Relaxed structures: Cr2GaN

The crystal structure of Cr2GaN was changed from P63/mmc to R-3m or R3m. The composition was held, and the atoms and the lattice relaxed within each structure's symmetry.

Cr2GaN (P63/mmc), spin-polarized, relaxed in r2SCAN (VASP):
{"group": "P6_3/mmc", "cell": {"a": 2.914, "c": 12.738}, "sites": [["Cr", "4f", "1/3", "2/3", 0.5882], ["Ga", "2c", "1/3", "2/3", 0.25], ["N", "2a", 0, 0, 0]]}

Cr2GaN (R-3m), spin-polarized, relaxed in PBEsol (VASP):
{"group": "R-3m", "cell": {"a": 2.848, "c": 18.552}, "sites": [["Cr", "6c", 0, 0, 0.2202], ["Ga", "3a", 0, 0, 0], ["N", "3b", 0, 0, 0.5]]}
